Relaxed structures: Ba3NF3

Films of Ba3NF3 with (010) faces were cut to different thicknesses. Each has the bulk's composition, and bare surfaces. Indices refer to the conventional cell of the ordered crystal (P21/m). The in-plane lattice was held at the bulk's, and all atoms relaxed.

Ba3NF3 (P21/m), relaxed in r2SCAN:
{"group": "P2_1/m", "cell": {"a": 7.601, "b": 4.052, "c": 10.602, "beta": 102.18}, "sites": [["Ba", "2e", 0.0832, 0.75, 0.3679], ["Ba", "2e", 0.2247, 0.75, 0.9244], ["Ba", "2e", 0.4068, 0.25, 0.6548], ["F", "2e", 0.0106, 0.75, 0.1081], ["F", "2e", 0.3522, 0.25, 0.3948], ["F", "2e", 0.4454, 0.25, 0.9025], ["N", "2e", 0.1676, 0.75, 0.6569]]}

The (010) surface of Ba3NF3 (P21/m), 4.0 Å film, relaxed in r2SCAN:
14
Lattice="10.5991 -0.002 0 -1.5964 7.4325 0 0 0 15.0059" pbc="T T F"
F 8.904 3.555 6.36
Ba 6.303 3.265 6.489
Ba 4.947 6.603 6.5
F 3.761 2.671 6.728
F 7.774 6.82 6.679
Ba -0.334 5.82 7.015
N 2.317 6.169 7.362
N 6.685 1.261 7.643
Ba 9.336 1.61 7.991
F 1.228 0.611 8.327
F 5.242 4.76 8.278
Ba 4.056 0.828 8.506
Ba 2.7 4.165 8.516
F 0.098 3.876 8.646

The (010) surface of Ba3NF3 (P21/m), 4.0 Å film, relaxed in PBEsol:
14
Lattice="10.4925 0 0 -1.5789 7.3744 0 0 0 15.0059" pbc="T T F"
F 8.779 3.53 6.393
Ba 6.213 3.224 6.478
Ba 4.891 6.554 6.486
F 7.718 6.821 6.653
F 3.703 2.638 6.768
Ba -0.326 5.776 7.028
N 2.317 6.13 7.355
N 6.597 1.244 7.651
Ba 9.239 1.599 7.978
F 5.21 4.737 8.238
F 1.196 0.553 8.353
Ba 4.022 0.821 8.52
Ba 2.701 4.151 8.528
F 0.134 3.845 8.613

The (010) surface of Ba3NF3 (P21/m), 4.0 Å film, relaxed in HSE06:
14
Lattice="10.6327 0.0088 0 -1.5938 7.4627 0 0 0 15.0059" pbc="T T F"
F 8.906 3.591 6.373
Ba 6.314 3.261 6.501
Ba 4.982 6.645 6.52
F 7.84 6.907 6.635
F 3.766 2.684 6.735
Ba -0.324 5.844 7.036
N 2.329 6.205 7.364
N 6.71 1.266 7.642
Ba 9.362 1.627 7.97
F 5.273 4.787 8.271
F 1.199 0.564 8.371
Ba 4.057 0.826 8.486
Ba 2.725 4.211 8.505
F 0.133 3.88 8.633

The (010) surface of Ba3NF3 (P21/m), 6.0 Å film, relaxed in r2SCAN:
21
Lattice="10.5991 -0.002 0 -1.5964 7.4325 0 0 0 17.0117" pbc="T T F"
F 5.81 1.849 5.127
F 8.956 3.34 6.427
Ba -0.446 5.746 6.431
F 7.244 6.219 6.384
Ba 4.61 7.242 6.46
Ba 6.454 3.667 6.606
N 2.027 6.389 6.913
Ba 3.258 0.775 8.506
N 6.661 1.728 8.506
Ba 9.247 1.76 8.506
F -0.065 4.235 8.506
Ba 2.528 4.604 8.506
F 5.119 5.139 8.506
F -0.902 7.368 8.506
N 2.027 6.389 10.098
Ba 6.454 3.667 10.405
F 8.956 3.34 10.585
Ba -0.446 5.746 10.581
F 7.244 6.219 10.628
Ba 4.61 7.242 10.552
F 5.81 1.849 11.885

The (010) surface of Ba3NF3 (P21/m), 6.0 Å film, relaxed in PBEsol:
21
Lattice="10.4925 0 0 -1.5789 7.3744 0 0 0 17.0117" pbc="T T F"
F 5.766 1.812 5.159
F 7.136 6.133 6.345
F 8.871 3.332 6.449
Ba -0.442 5.719 6.453
Ba 4.58 7.183 6.49
Ba 6.385 3.628 6.614
N 1.998 6.347 6.935
Ba 3.225 0.782 8.506
N 6.621 1.699 8.506
Ba 9.171 1.797 8.506
F -0.066 4.241 8.506
Ba 2.505 4.577 8.506
F 5.073 5.074 8.506
F -0.901 7.321 8.506
N 1.998 6.347 10.076
Ba 6.385 3.628 10.398
Ba 4.58 7.183 10.522
F 8.871 3.332 10.562
Ba -0.442 5.719 10.559
F 7.136 6.133 10.667
F 5.766 1.812 11.852

The (010) surface of Ba3NF3 (P21/m), 6.0 Å film, relaxed in HSE06:
21
Lattice="10.6327 0.0088 0 -1.5938 7.4627 0 0 0 17.0117" pbc="T T F"
F 5.792 1.877 5.123
F 7.086 6.214 6.237
F 9.02 3.393 6.422
Ba -0.352 5.775 6.421
Ba 4.625 7.304 6.445
Ba 6.509 3.676 6.588
N 2.034 6.416 6.912
Ba 3.276 0.76 8.506
N 6.738 1.731 8.506
Ba 9.285 1.825 8.506
F -0.002 4.263 8.506
Ba 2.572 4.648 8.506
F 5.157 5.075 8.506
F -0.901 7.404 8.506
N 2.034 6.416 10.1
Ba 6.509 3.676 10.424
F 9.02 3.393 10.59
Ba -0.352 5.775 10.591
Ba 4.625 7.304 10.567
F 7.086 6.214 10.775
F 5.792 1.877 11.888

The (010) surface of Ba3NF3 (P21/m), 8.0 Å film, relaxed in r2SCAN:
28
Lattice="10.5991 -0.002 0 -1.5964 7.4325 0 0 0 19.0176" pbc="T T F"
F 8.9 3.46 6.375
Ba 4.846 6.76 6.47
Ba 6.321 3.17 6.6
Ba -0.297 5.775 6.581
F 7.825 6.937 6.575
F 3.828 2.692 6.823
N 2.354 6.227 7.029
N 6.684 1.293 8.08
Ba 9.431 1.581 8.233
F 5.357 4.895 8.264
F 1.125 0.052 8.527
Ba 2.655 4.336 8.511
Ba 3.713 0.723 8.557
F 0.088 4.213 8.558
Ba 6.348 3.094 10.506
F 8.915 3.217 10.459
Ba 5.29 6.708 10.461
F 7.877 7.378 10.491
F 3.646 2.535 10.754
Ba -0.429 5.85 10.785
N 2.319 6.137 10.938
N 6.649 1.204 11.988
F 5.175 4.738 12.195
F 1.177 0.493 12.442
Ba 9.3 1.655 12.436
Ba 2.682 4.26 12.418
Ba 4.157 0.671 12.548
F 0.102 3.97 12.643

The (010) surface of Ba3NF3 (P21/m), 8.0 Å film, relaxed in PBEsol:
28
Lattice="10.4925 0 0 -1.5789 7.3744 0 0 0 19.0176" pbc="T T F"
F 8.772 3.46 6.435
Ba 4.761 6.705 6.476
Ba 6.227 3.13 6.602
Ba -0.302 5.743 6.634
F 7.817 6.962 6.565
F 3.766 2.666 6.86
N 2.339 6.19 7.075
N 6.593 1.27 8.089
Ba 9.323 1.567 8.224
F 5.311 4.865 8.226
Ba 2.634 4.31 8.54
F 1.125 0.047 8.558
Ba 3.677 0.729 8.593
F 0.103 4.19 8.573
F 8.811 3.184 10.444
Ba 5.236 6.646 10.424
Ba 6.279 3.064 10.477
F 7.789 7.327 10.459
F 3.602 2.51 10.792
Ba -0.41 5.807 10.794
N 2.32 6.105 10.929
N 6.575 1.185 11.942
F 5.148 4.708 12.157
Ba 9.216 1.631 12.384
Ba 2.686 4.244 12.416
F 1.096 0.412 12.453
Ba 4.153 0.67 12.541
F 0.142 3.914 12.582

The (010) surface of Ba3NF3 (P21/m), 8.0 Å film, relaxed in HSE06:
28
Lattice="10.6327 0.0088 0 -1.5938 7.4627 0 0 0 19.0176" pbc="T T F"
F 8.877 3.525 6.391
Ba 4.799 6.797 6.456
F 7.988 7.085 6.484
Ba 6.315 3.163 6.597
Ba -0.288 5.814 6.601
F 3.814 2.717 6.861
N 2.375 6.28 7.037
N 6.696 1.292 8.052
Ba 9.437 1.586 8.188
F 5.394 4.935 8.234
Ba 2.67 4.399 8.522
F 1.146 0.05 8.554
Ba 3.712 0.73 8.568
F 0.126 4.234 8.555
Ba 5.327 6.741 10.45
Ba 6.369 3.072 10.496
F 8.913 3.238 10.462
F 7.893 7.421 10.463
F 3.645 2.537 10.784
Ba -0.398 5.886 10.83
N 2.343 6.18 10.965
N 6.663 1.191 11.98
F 5.225 4.755 12.157
Ba 9.327 1.657 12.416
Ba 2.724 4.309 12.421
F 1.051 0.387 12.533
Ba 4.24 0.675 12.561
F 0.162 3.946 12.626

The (010) surface of Ba3NF3 (P21/m), 10.0 Å film, relaxed in r2SCAN:
35
Lattice="10.5991 -0.002 0 -1.5964 7.4325 0 0 0 21.0234" pbc="T T F"
F 9.072 3.219 6.267
Ba -0.102 5.584 6.334
F 7.275 6.006 6.309
Ba 4.799 7 6.576
Ba 6.52 3.518 6.74
F 4.112 2.83 6.828
N 2.303 6.265 6.896
F -0.661 7.284 8.226
Ba 3.456 0.759 8.447
N 6.863 1.454 8.381
Ba 9.462 1.645 8.385
F 0.131 4.123 8.46
Ba 2.728 4.456 8.551
F 5.414 5.076 8.589
F 3.786 2.68 10.512
Ba 6.348 3.077 10.512
F 8.943 3.227 10.512
Ba -0.494 5.742 10.512
N 2.284 6.382 10.512
Ba 5.067 7.001 10.512
F 7.899 7.416 10.512
F 5.414 5.076 12.434
Ba 2.728 4.456 12.472
Ba 3.456 0.759 12.576
N 6.863 1.454 12.642
Ba 9.462 1.645 12.639
F 0.131 4.123 12.564
F -0.661 7.284 12.797
N 2.303 6.265 14.127
F 4.112 2.83 14.195
Ba 6.52 3.518 14.284
Ba 4.799 7 14.447
Ba -0.102 5.584 14.689
F 7.275 6.006 14.715
F 9.072 3.219 14.757

The (010) surface of Ba3NF3 (P21/m), 10.0 Å film, relaxed in PBEsol:
35
Lattice="10.4925 0 0 -1.5789 7.3744 0 0 0 21.0234" pbc="T T F"
F 6.9 5.902 6.04
F 8.971 3.234 6.347
Ba -0.008 5.514 6.355
Ba 4.699 7.049 6.572
F 4.093 2.71 6.841
Ba 6.437 3.51 6.75
N 2.297 6.202 6.95
F -0.663 7.191 8.181
Ba 9.379 1.678 8.427
Ba 3.398 0.735 8.49
N 6.836 1.453 8.461
F 0.2 4.092 8.475
Ba 2.764 4.422 8.584
F 5.388 5.067 8.566
F 9.447 0.015 10.512
F 3.758 2.619 10.512
Ba 6.301 3.056 10.512
F 8.879 3.241 10.512
Ba -0.45 5.69 10.512
N 2.22 6.309 10.512
Ba 5.072 6.971 10.512
Ba 2.764 4.422 12.439
Ba 3.398 0.735 12.533
F 0.2 4.092 12.549
F 5.388 5.067 12.457
N 6.836 1.453 12.562
Ba 9.379 1.678 12.597
F -0.663 7.191 12.842
N 2.297 6.202 14.074
F 4.093 2.71 14.182
Ba 6.437 3.51 14.273
Ba 4.699 7.049 14.451
F 8.971 3.234 14.676
Ba -0.008 5.514 14.668
F 6.9 5.902 14.983
